Relaxed structures: CdZn3S4

Films of CdZn3S4 with (11-20) faces were cut to different thicknesses. Each has the bulk's composition, and bare surfaces. Indices refer to the conventional cell of the ordered crystal (P3m1). The in-plane lattice was held at the bulk's, and all atoms relaxed.

The (11-20) surface of CdZn3S4 (P3m1), 3.9 Å film, relaxed in PBE:
16
Lattice="12.9404 0 0 0 6.793 0 0 0 14.961" pbc="T T F"
S 4.329 1.113 6.156
S 10.58 1.127 6.409
S 0.804 3.274 6.449
S 7.432 5.76 6.486
Zn 6.409 0.924 7.056
Zn 12.721 1.36 7.145
Cd 3.16 3.031 7.203
Zn 9.563 6.054 7.229
Zn 9.563 2.657 7.732
Zn 12.721 4.756 7.816
Cd 3.16 6.428 7.758
Zn 6.409 4.321 7.905
S 7.432 2.363 8.475
S 0.804 6.671 8.512
S 10.58 4.524 8.552
S 4.329 4.509 8.805

The (11-20) surface of CdZn3S4 (P3m1), 5.9 Å film, relaxed in PBE:
24
Lattice="12.9404 0 0 0 6.793 0 0 0 16.922" pbc="T T F"
S 4.237 0.933 6.193
S 10.478 1.249 6.437
S 0.696 3.487 6.437
S 7.41 5.597 6.466
Cd 3.116 3.059 6.723
Zn 6.396 0.811 6.869
Zn 12.681 1.475 6.921
Zn 9.585 6.022 6.949
S 0.766 0.034 8.461
Cd 3.377 0.049 8.461
S 7.351 2.245 8.461
Zn 9.747 2.249 8.461
Zn 0.048 4.527 8.461
S 4.3 4.471 8.461
S 10.573 4.535 8.461
Zn 6.691 4.553 8.461
Zn 12.681 1.475 10.001
Zn 9.585 6.022 9.973
Zn 6.396 0.811 10.053
Cd 3.116 3.059 10.199
S 10.478 1.249 10.485
S 0.696 3.487 10.485
S 7.41 5.597 10.456
S 4.237 0.933 10.729

The (11-20) surface of CdZn3S4 (P3m1), 7.8 Å film, relaxed in PBE:
32
Lattice="12.9404 0 0 0 6.793 0 0 0 18.8829" pbc="T T F"
S 4.277 1.005 6.074
S 10.473 1.208 6.427
S 0.672 3.428 6.449
S 7.399 5.646 6.497
Cd 3.091 3.037 6.807
Zn 6.377 0.853 6.927
Zn 12.646 1.442 7.017
Zn 9.557 6.031 7.085
Cd 3.32 0.008 8.2
Zn 9.726 2.283 8.353
Zn 6.621 4.537 8.38
Zn 12.933 4.531 8.379
S 0.75 0.002 8.488
S 7.351 2.269 8.481
S 4.257 4.471 8.501
S 10.543 4.536 8.541
S 10.543 1.139 10.342
S 4.257 1.074 10.382
S 0.75 3.398 10.395
S 7.351 5.665 10.401
Zn 6.621 1.14 10.503
Zn 12.933 1.135 10.503
Zn 9.726 5.68 10.53
Cd 3.32 3.404 10.683
Zn 9.557 2.635 11.798
Zn 12.646 4.839 11.866
Zn 6.377 4.25 11.956
Cd 3.091 6.434 12.075
S 0.672 0.032 12.434
S 7.399 2.249 12.386
S 10.473 4.604 12.456
S 4.277 4.401 12.809

The (11-20) surface of CdZn3S4 (P3m1), 9.8 Å film, relaxed in PBE:
40
Lattice="12.9404 0 0 0 6.793 0 0 0 20.8439" pbc="T T F"
S 4.265 0.977 6.074
S 10.448 1.227 6.474
S 0.644 3.445 6.461
S 7.393 5.64 6.502
Cd 3.066 3.026 6.701
Zn 6.369 0.847 6.922
Zn 12.628 1.455 7.018
Zn 9.546 6.032 7.07
Cd 3.31 0.031 8.242
S 4.268 4.489 8.347
Zn 9.717 2.265 8.44
Zn 6.634 4.546 8.414
Zn 12.923 4.524 8.43
S 0.736 0.001 8.48
S 7.34 2.268 8.487
S 10.537 4.522 8.511
S 4.224 1.056 10.422
Zn 6.579 1.113 10.422
Zn 12.902 1.147 10.422
S 10.515 1.153 10.422
S 0.717 3.414 10.422
Cd 3.292 3.421 10.422
S 7.36 5.646 10.422
Zn 9.743 5.675 10.422
S 10.537 4.522 12.333
S 0.736 0.001 12.364
S 7.34 2.268 12.357
Zn 9.717 2.265 12.404
Zn 6.634 4.546 12.43
Zn 12.923 4.524 12.414
S 4.268 4.489 12.497
Cd 3.31 0.031 12.602
Zn 12.628 1.455 13.826
Zn 9.546 6.032 13.774
Zn 6.369 0.847 13.922
Cd 3.066 3.026 14.143
S 7.393 5.64 14.341
S 10.448 1.227 14.37
S 0.644 3.445 14.383
S 4.265 0.977 14.77
